Relaxed structures: ScZrRu2

Films of ScZrRu2 with (110) faces were cut to different thicknesses. Each has the bulk's composition, and bare surfaces. The in-plane lattice was held at the bulk's, and all atoms relaxed.

ScZrRu2 (Fm-3m), relaxed in r2SCAN (VASP):
{"group": "Fm-3m", "cell": {"a": 6.454}, "sites": [["Ru", "8c", 0.25, 0.25, 0.25], ["Sc", "4a", 0, 0, 0], ["Zr", "4b", 0, 0, 0.5]]}

The (110) surface of ScZrRu2 (Fm-3m), 4.5 Å film, relaxed in r2SCAN (VASP):
8
Lattice="4.5637 0 0 0 6.454 0 0 0 15.2618" pbc="T T F"
Sc 2.282 3.227 6.394
Zr 2.282 0 6.587
Ru 0 1.575 6.661
Ru 0 4.879 6.661
Ru 2.282 1.652 8.601
Ru 2.282 4.802 8.601
Zr 0 3.227 8.675
Sc 0 0 8.868

The (110) surface of ScZrRu2 (Fm-3m), 4.5 Å film, relaxed in PBEsol (VASP):
8
Lattice="4.5234 0 0 0 6.3971 0 0 0 15.2618" pbc="T T F"
Sc 2.262 3.199 6.395
Zr 2.262 0 6.584
Ru 0 1.548 6.683
Ru 0 4.849 6.683
Ru 2.262 1.65 8.579
Ru 2.262 4.747 8.579
Zr 0 3.199 8.678
Sc 0 0 8.867

The (110) surface of ScZrRu2 (Fm-3m), 6.8 Å film, relaxed in r2SCAN (VASP):
12
Lattice="4.5637 0 0 0 6.454 0 0 0 17.5236" pbc="T T F"
Sc 2.282 3.227 6.401
Zr 2.282 0 6.559
Ru 0 1.608 6.584
Ru 0 4.846 6.584
Sc 0 0 8.762
Ru 2.282 1.613 8.762
Zr 0 3.227 8.762
Ru 2.282 4.841 8.762
Ru 0 1.608 10.939
Ru 0 4.846 10.939
Zr 2.282 0 10.964
Sc 2.282 3.227 11.123

The (110) surface of ScZrRu2 (Fm-3m), 6.8 Å film, relaxed in PBEsol (VASP):
12
Lattice="4.5234 0 0 0 6.3971 0 0 0 17.5236" pbc="T T F"
Sc 2.262 3.199 6.408
Zr 2.262 0 6.573
Ru 0 1.589 6.609
Ru 0 4.808 6.609
Sc 0 0 8.762
Ru 2.262 1.604 8.762
Zr 0 3.199 8.762
Ru 2.262 4.793 8.762
Ru 0 1.589 10.915
Ru 0 4.808 10.915
Zr 2.262 0 10.951
Sc 2.262 3.199 11.115

The (110) surface of ScZrRu2 (Fm-3m), 9.0 Å film, relaxed in r2SCAN (VASP):
16
Lattice="4.5637 0 0 0 6.454 0 0 0 19.7854" pbc="T T F"
Sc 2.282 3.227 6.398
Zr 2.282 0 6.568
Ru 0 1.596 6.593
Ru 0 4.857 6.593
Ru 2.282 1.607 8.735
Zr 0 3.227 8.708
Ru 2.282 4.847 8.735
Sc 0 0 8.782
Sc 2.282 3.227 11.004
Zr 2.282 0 11.077
Ru 0 1.62 11.051
Ru 0 4.834 11.051
Ru 2.282 1.63 13.192
Zr 0 3.227 13.218
Ru 2.282 4.823 13.192
Sc 0 0 13.387

The (110) surface of ScZrRu2 (Fm-3m), 9.0 Å film, relaxed in PBEsol (VASP):
16
Lattice="4.5234 0 0 0 6.3971 0 0 0 19.7854" pbc="T T F"
Sc 2.262 3.199 6.421
Zr 2.262 0 6.586
Ru 0 1.579 6.632
Ru 0 4.818 6.632
Ru 2.262 1.594 8.74
Zr 0 3.199 8.722
Ru 2.262 4.803 8.74
Sc 0 0 8.79
Ru 0 1.604 11.045
Sc 2.262 3.199 10.996
Ru 0 4.793 11.045
Zr 2.262 0 11.063
Ru 2.262 1.619 13.153
Zr 0 3.199 13.2
Ru 2.262 4.778 13.153
Sc 0 0 13.364
